Trigonal CdZn5S5Te from first principles

CdZn5S5Te was derived from HgZn5S5Te (P3m1; itself made from ZnS by substitution) by replacing Hg by Cd.

How was it computed?
PBE: plane-wave DFT (VASP), gave the structure
MACE-MPA-0: machine-learned potential, relaxed for itself

Computing times, on virtual CPUs of a shared server
Method | k-points | One run
PBE (VASP) | 7×7×1 | 2 min on 1 CPU
TPSS (VASP) | 7×7×1 | 18 min on 2 CPUs
MACE-MPA-0 | n/a | 1.8 s on 1 CPU
One run is the wall time to compute the 12-atom cell from scratch, at fixed geometry with those k-points, plus any analysis of its bands, orbitals and charges, which differs between methods.

The formation energy's elemental references include the S8 molecule.

Where are the atoms?
data_CdZn5S5Te
_symmetry_space_group_name_H-M 'P3m1'
_symmetry_Int_Tables_number 156
_cell_length_a 3.959
_cell_length_b 3.959
_cell_length_c 19.846
_cell_angle_alpha 90
_cell_angle_beta 90
_cell_angle_gamma 120
loop_
_atom_site_label
_atom_site_fract_x
_atom_site_fract_y
_atom_site_fract_z
S1 0.6667 0.3333 0.4599
S2 0.6667 0.3333 0.7725
S3 0.3333 0.6667 0.3039
S4 0 0 0.6164
S5 0 0 0.1479
Zn1 0.3333 0.6667 0.809
Zn2 0.6667 0.3333 0.341
Zn3 0.6667 0.3333 0.6533
Zn4 0.3333 0.6667 0.1852
Zn5 0 0 0.4972
Te1 0.3333 0.6667 0.9433
Cd1 0 0 0.0205

Cd has 1 S at 2.53 and 3 Te at 2.75 Å.

What is known of its stability?
At 0 K, MACE-MPA-0 finds no imaginary vibration in a supercell of 48 atoms.

What does the calculation predict?
Property | PBE | MACE-MPA-0
Formation energy (eV/atom) | −0.655 | −0.681
Volume per atom (Å³) | 22.45 | 22.29
Bulk modulus (GPa) | n/a | 57

It has no band gap in PBE. The force field Stillinger-Weber disagrees on the bulk modulus, giving 98 GPa. Local-orbital optB88-vdW in the program CP2K has no result, as its relaxation didn't settle in 14 steps.